Relaxed structures: FeRh2Sn

Films of FeRh2Sn with (100) faces were cut to different thicknesses. Each has the bulk's composition, and bare surfaces. The in-plane lattice was held at the bulk's, and all atoms relaxed.

FeRh2Sn (I4/mmm), spin-polarized, relaxed in r2SCAN:
{"group": "I4/mmm", "cell": {"a": 4.134, "c": 6.993}, "sites": [["Fe", "2a", 0, 0, 0], ["Rh", "4d", 0, 0.5, 0.25], ["Sn", "2b", 0, 0, 0.5]]}

FeRh2Sn (I4/mmm), spin-polarized, relaxed in PBEsol:
{"group": "I4/mmm", "cell": {"a": 4.08, "c": 7.017}, "sites": [["Fe", "2a", 0, 0, 0], ["Rh", "4d", 0, 0.5, 0.25], ["Sn", "2b", 0, 0, 0.5]]}

The (100) surface of FeRh2Sn (I4/mmm), 4.1 Å film, spin-polarized, relaxed in r2SCAN:
8
Lattice="4.1336 0 0 0 6.9929 0 0 0 15.04" pbc="T T F"
Sn 2.067 0 6.237
Rh 0 1.845 6.601
Rh 0 5.148 6.601
Fe 2.067 3.496 6.678
Fe 0 0 8.362
Rh 2.067 1.652 8.439
Rh 2.067 5.341 8.439
Sn 0 3.496 8.803

The (100) surface of FeRh2Sn (I4/mmm), 4.1 Å film, spin-polarized, relaxed in PBEsol:
8
Lattice="4.08 0 0 0 7.0166 0 0 0 15.04" pbc="T T F"
Sn 2.04 0 6.181
Rh 0 1.936 6.633
Rh 0 5.081 6.633
Fe 2.04 3.508 6.794
Fe 0 0 8.246
Rh 2.04 1.573 8.407
Rh 2.04 5.444 8.407
Sn 0 3.508 8.859

The (100) surface of FeRh2Sn (I4/mmm), 6.1 Å film, spin-polarized, relaxed in r2SCAN:
12
Lattice="4.1336 0 0 0 6.9929 0 0 0 17.0801" pbc="T T F"
Sn 2.067 0 6.246
Rh 0 1.688 6.597
Fe 2.067 3.496 6.58
Rh 0 5.305 6.597
Fe 0 0 8.54
Rh 2.067 1.65 8.54
Sn 0 3.496 8.54
Rh 2.067 5.342 8.54
Rh 0 1.688 10.483
Fe 2.067 3.496 10.5
Rh 0 5.305 10.483
Sn 2.067 0 10.834

The (100) surface of FeRh2Sn (I4/mmm), 6.1 Å film, spin-polarized, relaxed in PBEsol:
12
Lattice="4.08 0 0 0 7.0166 0 0 0 17.0801" pbc="T T F"
Sn 2.04 0 6.278
Rh 0 1.72 6.616
Rh 0 5.297 6.616
Fe 2.04 3.508 6.656
Fe 0 0 8.54
Rh 2.04 1.629 8.54
Sn 0 3.508 8.54
Rh 2.04 5.388 8.54
Fe 2.04 3.508 10.424
Rh 0 1.72 10.464
Rh 0 5.297 10.464
Sn 2.04 0 10.802

The (100) surface of FeRh2Sn (I4/mmm), 8.2 Å film, spin-polarized, relaxed in r2SCAN:
16
Lattice="4.1336 0 0 0 6.9929 0 0 0 19.1201" pbc="T T F"
Sn 2.067 0 6.24
Fe 2.067 3.496 6.513
Rh 0 1.705 6.572
Rh 0 5.288 6.572
Fe 0 0 8.502
Rh 2.067 1.715 8.524
Sn 0 3.496 8.521
Rh 2.067 5.278 8.524
Sn 2.067 0 10.599
Rh 0 1.781 10.596
Fe 2.067 3.496 10.618
Rh 0 5.211 10.596
Rh 2.067 1.792 12.548
Rh 2.067 5.201 12.548
Fe 0 0 12.607
Sn 0 3.496 12.88

The (100) surface of FeRh2Sn (I4/mmm), 8.2 Å film, spin-polarized, relaxed in PBEsol:
16
Lattice="4.08 0 0 0 7.0166 0 0 0 19.1201" pbc="T T F"
Sn 2.04 0 6.3
Rh 0 1.76 6.6
Fe 2.04 3.508 6.591
Rh 0 5.257 6.6
Fe 0 0 8.478
Rh 2.04 1.717 8.529
Rh 2.04 5.3 8.529
Sn 0 3.508 8.564
Sn 2.04 0 10.556
Rh 0 1.792 10.591
Fe 2.04 3.508 10.642
Rh 0 5.225 10.591
Fe 0 0 12.529
Rh 2.04 1.749 12.52
Rh 2.04 5.268 12.52
Sn 0 3.508 12.821
